Co3Cu3Al2 (R-3m)

Co3Cu3Al2 was built from Ag3Cu3Al2 (R-3m; itself made from Cu3Al by substitution) by replacing Ag by Co.

Method
PBEsol: plane-wave DFT, gave the structure
PET-OMat-S: machine-learned potential, relaxed for itself
r2SCAN: meta-GGA DFT, relaxed for itself

Computing times, on virtual CPUs of a shared Intel Xeon (Granite Rapids) server
Method | k-points | One run
PBEsol | 10×10×10 | 2.2 min on 4 CPUs
r2SCAN | 10×10×10 | 1.8 min on 4 CPUs
PET-OMat-S | n/a | under 1 s on 1 CPU
One run is the wall time to compute the 8-atom cell from scratch, at fixed geometry with those k-points, plus any analysis of its bands, orbitals and charges, which differs between methods.

The density of states is a broadened average over interpolated bands, and can be 20% or more from the value at the Fermi level itself. Bulk Co3Cu3Al2 was computed with parallel spins. At its relaxed geometry under PBEsol, the lower of two antiparallel starts ends within 15 meV per magnetic atom, so the true order is left open.

Properties
Property | Method and value
Formation energy (eV/atom) | PBEsol gives −0.120, PET-OMat-S gives −0.121
Spin moment per atom (μB) | PBEsol gives 0.37, r2SCAN gives 0.50
Volume per atom (Å³) | PBEsol gives 11.42, PET-OMat-S gives 11.83
Density of states at E_F (states/eV per atom) | PBEsol gives 0.81, r2SCAN gives 0.64

It has no band gap in PBEsol, and the states at the Fermi level are mainly Co d.

Stability
At 0 K, PET-OMat-S finds almost no stiffness against one strain.

Structure
data_Co3Cu3Al2
_symmetry_space_group_name_H-M 'R-3m'
_symmetry_Int_Tables_number 166
_cell_length_a 4.035
_cell_length_b 4.035
_cell_length_c 19.435
_cell_angle_alpha 90
_cell_angle_beta 90
_cell_angle_gamma 120
loop_
_atom_site_label
_atom_site_fract_x
_atom_site_fract_y
_atom_site_fract_z
Al1 0 0 0.2515
Cu1 0 0 0
Cu2 0 0 0.1239
Co1 0 0 0.3776
Co2 0 0 0.5